Relaxed structures: LaNbO4

In LaNbO4, a fraction x of the La atoms was replaced by Lu. Every composition used one cell of 12 atoms with 2 of these sites, and the atoms and the lattice relaxed.

LaNbO4 (Cmc21), relaxed in LDA (VASP):
{"group": "Cmc2_1", "cell": {"a": 3.936, "b": 14.465, "c": 5.597}, "sites": [["La", "4a", 0, 0.171, 0.9973], ["Nb", "4a", 0, 0.414, 0.9457], ["O", "4a", 0, 0.0868, 0.4031], ["O", "4a", 0, 0.2979, 0.7354], ["O", "4a", 0, 0.3344, 0.2143], ["O", "4a", 0, 0.4654, 0.5889]]}

LaNbO4 (Cmc21), relaxed in rMS-RPBEl (VASP):
{"group": "Cmc2_1", "cell": {"a": 3.947, "b": 14.948, "c": 5.722}, "sites": [["La", "4a", 0, 0.1757, 0.0017], ["Nb", "4a", 0, 0.416, 0.9487], ["O", "4a", 0, 0.0884, 0.3981], ["O", "4a", 0, 0.3001, 0.7342], ["O", "4a", 0, 0.3388, 0.2073], ["O", "4a", 0, 0.4714, 0.5947]]}

LaLuNb2O8 (Cm), relaxed in PBEsol (our DFT code):
{"group": "Cm", "cell": {"a": 14.875, "b": 3.879, "c": 5.485, "beta": 91.71}, "sites": [["La", "2a", 0.1761, 0, 0.9951], ["Lu", "2a", 0.3058, 0.5, 0.5177], ["Nb", "2a", 0.0826, 0.5, 0.4418], ["Nb", "2a", 0.4118, 0, 0.9492], ["O", "2a", 0.0313, 0.5, 0.0914], ["O", "2a", 0.0931, 0, 0.3988], ["O", "2a", 0.172, 0.5, 0.7073], ["O", "2a", 0.2042, 0.5, 0.2347], ["O", "2a", 0.301, 0, 0.7142], ["O", "2a", 0.3401, 0, 0.2237], ["O", "2a", 0.4033, 0.5, 0.8856], ["O", "2a", 0.4786, 0, 0.6098]]}

LaLuNb2O8 (Cm), relaxed in LDA (VASP):
{"group": "Cm", "cell": {"a": 14.782, "b": 3.882, "c": 5.451, "beta": 91.69}, "sites": [["La", "2a", 0.1761, 0, 0.9961], ["Lu", "2a", 0.3068, 0.5, 0.5184], ["Nb", "2a", 0.0832, 0.5, 0.4424], ["Nb", "2a", 0.4115, 0, 0.9494], ["O", "2a", 0.0338, 0.5, 0.0862], ["O", "2a", 0.0938, 0, 0.3984], ["O", "2a", 0.1732, 0.5, 0.7109], ["O", "2a", 0.2052, 0.5, 0.2348], ["O", "2a", 0.2996, 0, 0.7143], ["O", "2a", 0.3386, 0, 0.2286], ["O", "2a", 0.4024, 0.5, 0.8842], ["O", "2a", 0.4758, 0, 0.6058]]}

LaLuNb2O8 (Cm), relaxed in rMS-RPBEl (VASP):
{"group": "Cm", "cell": {"a": 15.243, "b": 3.896, "c": 5.575, "beta": 91.96}, "sites": [["La", "2a", 0.1795, 0, 0.9977], ["Lu", "2a", 0.3028, 0.5, 0.52], ["Nb", "2a", 0.0813, 0.5, 0.4439], ["Nb", "2a", 0.4123, 0, 0.9519], ["O", "2a", 0.0271, 0.5, 0.0978], ["O", "2a", 0.0938, 0, 0.3949], ["O", "2a", 0.1705, 0.5, 0.7045], ["O", "2a", 0.204, 0.5, 0.2324], ["O", "2a", 0.3016, 0, 0.7132], ["O", "2a", 0.3418, 0, 0.2182], ["O", "2a", 0.4029, 0.5, 0.8818], ["O", "2a", 0.4823, 0, 0.613]]}

LuNbO4 (Cmc21), relaxed in PBEsol (our DFT code):
{"group": "Cmc2_1", "cell": {"a": 3.781, "b": 15.363, "c": 5.34}, "sites": [["Lu", "4a", 0, 0.1999, 0.0157], ["Nb", "4a", 0, 0.4145, 0.9474], ["O", "4a", 0, 0.1015, 0.3683], ["O", "4a", 0, 0.2961, 0.7199], ["O", "4a", 0, 0.3329, 0.2227], ["O", "4a", 0, 0.4809, 0.6108]]}

LuNbO4 (Cmc21), relaxed in LDA (VASP):
{"group": "Cmc2_1", "cell": {"a": 3.784, "b": 15.275, "c": 5.308}, "sites": [["Lu", "4a", 0, 0.1995, 0.4822], ["Nb", "4a", 0, 0.4141, 0.5524], ["O", "4a", 0, 0.1028, 0.1334], ["O", "4a", 0, 0.2953, 0.7794], ["O", "4a", 0, 0.3319, 0.2726], ["O", "4a", 0, 0.4779, 0.8953]]}

LuNbO4 (Cmc21), relaxed in rMS-RPBEl (VASP):
{"group": "Cmc2_1", "cell": {"a": 3.784, "b": 15.814, "c": 5.424}, "sites": [["Lu", "4a", 0, 0.2016, 0.4875], ["Nb", "4a", 0, 0.4145, 0.5493], ["O", "4a", 0, 0.1013, 0.1374], ["O", "4a", 0, 0.2959, 0.7819], ["O", "4a", 0, 0.3339, 0.2809], ["O", "4a", 0, 0.4871, 0.8783]]}
